Relaxed structures: In3AlPAs3

Hydrostatic pressure was applied to In3AlPAs3. The atoms and the lattice relaxed at each pressure.

In3AlPAs3 (Pmm2), relaxed in HSE06 (our DFT code):
{"group": "Pmm2", "cell": {"a": 4.195, "b": 4.209, "c": 11.89}, "sites": [["Al", "1c", 0.5, 0, 0.619], ["As", "1a", 0, 0, 0.9951], ["As", "1d", 0.5, 0.5, 0.2587], ["As", "1d", 0.5, 0.5, 0.7305], ["In", "1b", 0, 0.5, 0.3907], ["In", "1b", 0, 0.5, 0.8636], ["In", "1c", 0.5, 0, 0.1273], ["P", "1a", 0, 0, 0.5152]]}

In3AlPAs3 (Pmm2), relaxed in LDA (GPAW):
{"group": "Pmm2", "cell": {"a": 4.147, "b": 4.159, "c": 11.708}, "sites": [["Al", "1c", 0.5, 0, 0.6189], ["As", "1a", 0, 0, 0.9954], ["As", "1d", 0.5, 0.5, 0.2585], ["As", "1d", 0.5, 0.5, 0.7311], ["In", "1b", 0, 0.5, 0.3903], ["In", "1b", 0, 0.5, 0.864], ["In", "1c", 0.5, 0, 0.1272], ["P", "1a", 0, 0, 0.5146]]}

In3AlPAs3 (Pmm2), relaxed in r2SCAN+SOC (our DFT code):
{"group": "Pmm2", "cell": {"a": 4.194, "b": 4.208, "c": 11.893}, "sites": [["Al", "1c", 0.5, 0, 0.6191], ["As", "1a", 0, 0, 0.9951], ["As", "1d", 0.5, 0.5, 0.2587], ["As", "1d", 0.5, 0.5, 0.7303], ["In", "1b", 0, 0.5, 0.3907], ["In", "1b", 0, 0.5, 0.8635], ["In", "1c", 0.5, 0, 0.1272], ["P", "1a", 0, 0, 0.5155]]}

In3AlPAs3 (Pmm2), relaxed in B3LYP (our DFT code):
{"group": "Pmm2", "cell": {"a": 4.246, "b": 4.261, "c": 12.091}, "sites": [["Al", "1c", 0.5, 0, 0.6191], ["As", "1a", 0, 0, 0.995], ["As", "1d", 0.5, 0.5, 0.2587], ["As", "1d", 0.5, 0.5, 0.7302], ["In", "1b", 0, 0.5, 0.3907], ["In", "1b", 0, 0.5, 0.8634], ["In", "1c", 0.5, 0, 0.1272], ["P", "1a", 0, 0, 0.5156]]}

In3AlPAs3 (Pmm2), at 1 GPa, relaxed in HSE06 (our DFT code):
{"group": "Pmm2", "cell": {"a": 4.175, "b": 4.189, "c": 11.829}, "sites": [["Al", "1c", 0.5, 0, 0.6189], ["As", "1a", 0, 0, 0.9951], ["As", "1d", 0.5, 0.5, 0.2587], ["As", "1d", 0.5, 0.5, 0.7303], ["In", "1b", 0, 0.5, 0.3908], ["In", "1b", 0, 0.5, 0.8635], ["In", "1c", 0.5, 0, 0.1273], ["P", "1a", 0, 0, 0.5153]]}

In3AlPAs3 (Pmm2), at 1 GPa, relaxed in PBEsol (our DFT code):
{"group": "Pmm2", "cell": {"a": 4.165, "b": 4.178, "c": 11.767}, "sites": [["Al", "1c", 0.5, 0, 0.6188], ["As", "1a", 0, 0, 0.995], ["As", "1d", 0.5, 0.5, 0.2589], ["As", "1d", 0.5, 0.5, 0.7301], ["In", "1b", 0, 0.5, 0.3911], ["In", "1b", 0, 0.5, 0.8633], ["In", "1c", 0.5, 0, 0.1273], ["P", "1a", 0, 0, 0.5155]]}

In3AlPAs3 (Pmm2), at 1 GPa, relaxed in r2SCAN (our DFT code):
{"group": "Pmm2", "cell": {"a": 4.174, "b": 4.188, "c": 11.835}, "sites": [["Al", "1c", 0.5, 0, 0.6191], ["As", "1a", 0, 0, 0.995], ["As", "1d", 0.5, 0.5, 0.2587], ["As", "1d", 0.5, 0.5, 0.7301], ["In", "1b", 0, 0.5, 0.3908], ["In", "1b", 0, 0.5, 0.8634], ["In", "1c", 0.5, 0, 0.1272], ["P", "1a", 0, 0, 0.5157]]}

In3AlPAs3 (Pmm2), at 1 GPa, relaxed in LDA (GPAW):
{"group": "Pmm2", "cell": {"a": 4.128, "b": 4.14, "c": 11.648}, "sites": [["Al", "1c", 0.5, 0, 0.6189], ["As", "1a", 0, 0, 0.9953], ["As", "1d", 0.5, 0.5, 0.2585], ["As", "1d", 0.5, 0.5, 0.7309], ["In", "1b", 0, 0.5, 0.3905], ["In", "1b", 0, 0.5, 0.8639], ["In", "1c", 0.5, 0, 0.1273], ["P", "1a", 0, 0, 0.5148]]}

In3AlPAs3 (Pmm2), at 1 GPa, relaxed in r2SCAN+SOC (our DFT code):
{"group": "Pmm2", "cell": {"a": 4.173, "b": 4.187, "c": 11.832}, "sites": [["Al", "1c", 0.5, 0, 0.6191], ["As", "1a", 0, 0, 0.995], ["As", "1d", 0.5, 0.5, 0.2587], ["As", "1d", 0.5, 0.5, 0.7301], ["In", "1b", 0, 0.5, 0.3908], ["In", "1b", 0, 0.5, 0.8634], ["In", "1c", 0.5, 0, 0.1272], ["P", "1a", 0, 0, 0.5156]]}

In3AlPAs3 (Pmm2), at 2 GPa, relaxed in HSE06 (our DFT code):
{"group": "Pmm2", "cell": {"a": 4.156, "b": 4.17, "c": 11.771}, "sites": [["Al", "1c", 0.5, 0, 0.6189], ["As", "1a", 0, 0, 0.995], ["As", "1d", 0.5, 0.5, 0.2588], ["As", "1d", 0.5, 0.5, 0.7302], ["In", "1b", 0, 0.5, 0.391], ["In", "1b", 0, 0.5, 0.8634], ["In", "1c", 0.5, 0, 0.1273], ["P", "1a", 0, 0, 0.5155]]}

In3AlPAs3 (Pmm2), at 2 GPa, relaxed in PBEsol (our DFT code):
{"group": "Pmm2", "cell": {"a": 4.146, "b": 4.159, "c": 11.706}, "sites": [["Al", "1c", 0.5, 0, 0.6188], ["As", "1a", 0, 0, 0.995], ["As", "1d", 0.5, 0.5, 0.2589], ["As", "1d", 0.5, 0.5, 0.7299], ["In", "1b", 0, 0.5, 0.3912], ["In", "1b", 0, 0.5, 0.8632], ["In", "1c", 0.5, 0, 0.1273], ["P", "1a", 0, 0, 0.5156]]}

In3AlPAs3 (Pmm2), at 2 GPa, relaxed in LDA (GPAW):
{"group": "Pmm2", "cell": {"a": 4.11, "b": 4.122, "c": 11.591}, "sites": [["Al", "1c", 0.5, 0, 0.6188], ["As", "1a", 0, 0, 0.9953], ["As", "1d", 0.5, 0.5, 0.2586], ["As", "1d", 0.5, 0.5, 0.7307], ["In", "1b", 0, 0.5, 0.3906], ["In", "1b", 0, 0.5, 0.8638], ["In", "1c", 0.5, 0, 0.1273], ["P", "1a", 0, 0, 0.5149]]}

In3AlPAs3 (Pmm2), at 2 GPa, relaxed in r2SCAN+SOC (our DFT code):
{"group": "Pmm2", "cell": {"a": 4.154, "b": 4.168, "c": 11.774}, "sites": [["Al", "1c", 0.5, 0, 0.6191], ["As", "1a", 0, 0, 0.995], ["As", "1d", 0.5, 0.5, 0.2587], ["As", "1d", 0.5, 0.5, 0.73], ["In", "1b", 0, 0.5, 0.3909], ["In", "1b", 0, 0.5, 0.8633], ["In", "1c", 0.5, 0, 0.1272], ["P", "1a", 0, 0, 0.5157]]}

In3AlPAs3 (Pmm2), at 4 GPa, relaxed in HSE06 (our DFT code):
{"group": "Pmm2", "cell": {"a": 4.121, "b": 4.136, "c": 11.665}, "sites": [["Al", "1c", 0.5, 0, 0.6189], ["As", "1a", 0, 0, 0.9949], ["As", "1d", 0.5, 0.5, 0.2589], ["As", "1d", 0.5, 0.5, 0.7299], ["In", "1b", 0, 0.5, 0.3912], ["In", "1b", 0, 0.5, 0.8632], ["In", "1c", 0.5, 0, 0.1273], ["P", "1a", 0, 0, 0.5157]]}

In3AlPAs3 (Pmm2), at 4 GPa, relaxed in PBEsol (our DFT code):
{"group": "Pmm2", "cell": {"a": 4.111, "b": 4.125, "c": 11.593}, "sites": [["Al", "1c", 0.5, 0, 0.6187], ["As", "1a", 0, 0, 0.9949], ["As", "1d", 0.5, 0.5, 0.259], ["As", "1d", 0.5, 0.5, 0.7296], ["In", "1b", 0, 0.5, 0.3915], ["In", "1b", 0, 0.5, 0.8631], ["In", "1c", 0.5, 0, 0.1273], ["P", "1a", 0, 0, 0.5159]]}

In3AlPAs3 (Pmm2), at 4 GPa, relaxed in r2SCAN (our DFT code):
{"group": "Pmm2", "cell": {"a": 4.12, "b": 4.135, "c": 11.671}, "sites": [["Al", "1c", 0.5, 0, 0.6191], ["As", "1a", 0, 0, 0.9949], ["As", "1d", 0.5, 0.5, 0.2588], ["As", "1d", 0.5, 0.5, 0.7296], ["In", "1b", 0, 0.5, 0.3912], ["In", "1b", 0, 0.5, 0.8631], ["In", "1c", 0.5, 0, 0.1272], ["P", "1a", 0, 0, 0.516]]}

In3AlPAs3 (Pmm2), at 4 GPa, relaxed in LDA (GPAW):
{"group": "Pmm2", "cell": {"a": 4.077, "b": 4.09, "c": 11.486}, "sites": [["Al", "1c", 0.5, 0, 0.6188], ["As", "1a", 0, 0, 0.9952], ["As", "1d", 0.5, 0.5, 0.2587], ["As", "1d", 0.5, 0.5, 0.7304], ["In", "1b", 0, 0.5, 0.3909], ["In", "1b", 0, 0.5, 0.8636], ["In", "1c", 0.5, 0, 0.1273], ["P", "1a", 0, 0, 0.5152]]}

In3AlPAs3 (Pmm2), at 4 GPa, relaxed in r2SCAN+SOC (our DFT code):
{"group": "Pmm2", "cell": {"a": 4.12, "b": 4.134, "c": 11.668}, "sites": [["Al", "1c", 0.5, 0, 0.6191], ["As", "1a", 0, 0, 0.9949], ["As", "1d", 0.5, 0.5, 0.2588], ["As", "1d", 0.5, 0.5, 0.7297], ["In", "1b", 0, 0.5, 0.3912], ["In", "1b", 0, 0.5, 0.8632], ["In", "1c", 0.5, 0, 0.1272], ["P", "1a", 0, 0, 0.516]]}

In3AlPAs3 (Pmm2), at 4 GPa, relaxed in B3LYP (our DFT code):
{"group": "Pmm2", "cell": {"a": 4.161, "b": 4.177, "c": 11.841}, "sites": [["Al", "1c", 0.5, 0, 0.6191], ["As", "1a", 0, 0, 0.9949], ["As", "1d", 0.5, 0.5, 0.2588], ["As", "1d", 0.5, 0.5, 0.7296], ["In", "1b", 0, 0.5, 0.3911], ["In", "1b", 0, 0.5, 0.8631], ["In", "1c", 0.5, 0, 0.1272], ["P", "1a", 0, 0, 0.5161]]}
